Relaxed structures: FeAg3C6N6

In FeAg3C6N6, every Ag atom was replaced by Cu or Au. Each began in the structure of FeAg3C6N6, and the atoms and the lattice relaxed within its symmetry.

FeAg3C6N6 (P-31m), spin-polarized, relaxed in PBEsol (Quantum ESPRESSO):
{"group": "P-31m", "cell": {"a": 6.649, "c": 7.367}, "sites": [["Ag", "3f", 0, 0.5, 0], ["C", "6k", 0, 0.22, 0.3432], ["Fe", "1b", 0, 0, 0.5], ["N", "6k", 0, 0.3449, 0.2308]]}

FeCu3C6N6 (P-31m), held on the lattice of FeAg3C6N6, spin-polarized, relaxed in PBEsol (Quantum ESPRESSO):
{"group": "P-31m", "cell": {"a": 6.648, "c": 7.368}, "sites": [["C", "6k", 0, 0.2203, 0.3264], ["Cu", "3f", 0, 0.5, 0], ["Fe", "1b", 0, 0, 0.5], ["N", "6k", 0, 0.3345, 0.203]]}
